Relaxed structures: GaAl2P3

In GaAl2P3, one Ga atom in 6 was replaced by Ge or Sn. All runs used one cell of 36 atoms, in which the atoms and the lattice relaxed.

GaAl2P3 (P31m), relaxed in r2SCAN+D3(BJ):
{"group": "P31m", "cell": {"a": 6.656, "c": 6.326}, "sites": [["Al", "1a", 0, 0, 0.9995], ["Al", "3c", 0, 0.6665, 0.5001], ["Ga", "2b", "1/3", "2/3", 0.9989], ["P", "1a", 0, 0, 0.6254], ["P", "2b", "1/3", "2/3", 0.6252], ["P", "3c", 0, 0.6661, 0.1255]]}

Ge substituting for Ga in GaAl2P3 (P31m), 1 in 6, relaxed in r2SCAN:
{"group": "R3", "cell": {"a": 11.603, "c": 19.023}, "sites": [["Al", "9b", 0.0013, 0.334, 0.6663], ["Al", "9b", 0.1102, 0.5552, 0.8338], ["Al", "9b", 0.1104, 0.5552, 0.1671], ["Al", "9b", 0.1108, 0.2217, 0.8332], ["Ga", "3a", 0, 0, 0.0002], ["Ga", "3a", 0, 0, 0.6659], ["Ga", "9b", 0.0014, 0.6675, 0.6661], ["Ge", "3a", 0, 0, 0.3344], ["P", "3a", 0, 0, 0.2076], ["P", "3a", 0, 0, 0.5408], ["P", "3a", 0, 0, 0.8752], ["P", "9b", 0.0001, 0.3336, 0.5416], ["P", "9b", 0.0001, 0.6671, 0.8748], ["P", "9b", 0.1066, 0.5534, 0.042], ["P", "9b", 0.1108, 0.8887, 0.0421], ["P", "9b", 0.1109, 0.2219, 0.7083]]}

Ge substituting for Ga in GaAl2P3 (P31m), 1 in 6, relaxed in PBEsol:
{"group": "R3", "cell": {"a": 11.583, "c": 18.956}, "sites": [["Al", "9b", 0.0015, 0.3342, 0.3331], ["Al", "9b", 0.1101, 0.5552, 0.5008], ["Al", "9b", 0.1105, 0.5553, 0.8338], ["Al", "9b", 0.1107, 0.8892, 0.4998], ["Ga", "3a", 0, 0, 0.3325], ["Ga", "3a", 0, 0, 0.667], ["Ga", "9b", 0.0016, 0.6675, 0.3328], ["Ge", "3a", 0, 0, 0.0013], ["P", "3a", 0, 0, 0.2074], ["P", "3a", 0, 0, 0.5421], ["P", "3a", 0, 0, 0.8747], ["P", "9b", 0.0001, 0.6672, 0.5415], ["P", "9b", 0.0001, 0.333, 0.5415], ["P", "9b", 0.1072, 0.5539, 0.7083], ["P", "9b", 0.1104, 0.8887, 0.7088], ["P", "9b", 0.1107, 0.889, 0.3747]]}

Sn substituting for Ga in GaAl2P3 (P31m), 1 in 6, relaxed in r2SCAN:
{"group": "R3", "cell": {"a": 11.653, "c": 19.084}, "sites": [["Al", "9b", 0.0032, 0.3341, 0.6662], ["Al", "9b", 0.108, 0.5541, 0.8323], ["Al", "9b", 0.1087, 0.5542, 0.1689], ["Al", "9b", 0.1108, 0.8892, 0.8332], ["Ga", "3a", 0, 0, 0.0001], ["Ga", "3a", 0, 0, 0.6656], ["Ga", "9b", 0.0035, 0.6696, 0.6661], ["P", "3a", 0, 0, 0.2011], ["P", "3a", 0, 0, 0.5401], ["P", "3a", 0, 0, 0.875], ["P", "9b", 0.0009, 0.6674, 0.875], ["P", "9b", 0.0012, 0.3338, 0.8752], ["P", "9b", 0.095, 0.5475, 0.0446], ["P", "9b", 0.1105, 0.2216, 0.7083], ["P", "9b", 0.1106, 0.5554, 0.7078], ["Sn", "3a", 0, 0, 0.3348]]}

Sn substituting for Ga in GaAl2P3 (P31m), 1 in 6, relaxed in PBEsol:
{"group": "R3", "cell": {"a": 11.632, "c": 19.027}, "sites": [["Al", "9b", 0.0035, 0.3345, 0.3329], ["Al", "9b", 0.1078, 0.5541, 0.4991], ["Al", "9b", 0.1089, 0.5543, 0.8357], ["Al", "9b", 0.1106, 0.8893, 0.4998], ["Ga", "3a", 0, 0, 0.3321], ["Ga", "3a", 0, 0, 0.6668], ["Ga", "9b", 0.0039, 0.6696, 0.3327], ["P", "3a", 0, 0, 0.2068], ["P", "3a", 0, 0, 0.5418], ["P", "3a", 0, 0, 0.868], ["P", "9b", 0, 0.6657, 0.2084], ["P", "9b", 0.0014, 0.3337, 0.5418], ["P", "9b", 0.0954, 0.5479, 0.7111], ["P", "9b", 0.1104, 0.2212, 0.3748], ["P", "9b", 0.1108, 0.8885, 0.7079], ["Sn", "3a", 0, 0, 0.0017]]}

Sn substituting for Ga in GaAl2P3 (P31m), 1 in 6, relaxed in r2SCAN+D3(BJ):
{"group": "R3", "cell": {"a": 11.603, "c": 19.0}, "sites": [["Al", "9b", 0.0033, 0.3342, 0.6662], ["Al", "9b", 0.1079, 0.5541, 0.8323], ["Al", "9b", 0.1088, 0.5543, 0.169], ["Al", "9b", 0.1107, 0.2215, 0.8332], ["Ga", "3a", 0, 0, 0.0001], ["Ga", "3a", 0, 0, 0.6656], ["Ga", "9b", 0.0036, 0.6695, 0.666], ["P", "3a", 0, 0, 0.2012], ["P", "3a", 0, 0, 0.5401], ["P", "3a", 0, 0, 0.875], ["P", "9b", 0.0009, 0.6674, 0.875], ["P", "9b", 0.0013, 0.3338, 0.8752], ["P", "9b", 0.0952, 0.5475, 0.0446], ["P", "9b", 0.1105, 0.2216, 0.7083], ["P", "9b", 0.1107, 0.5555, 0.7079], ["Sn", "3a", 0, 0, 0.3349]]}
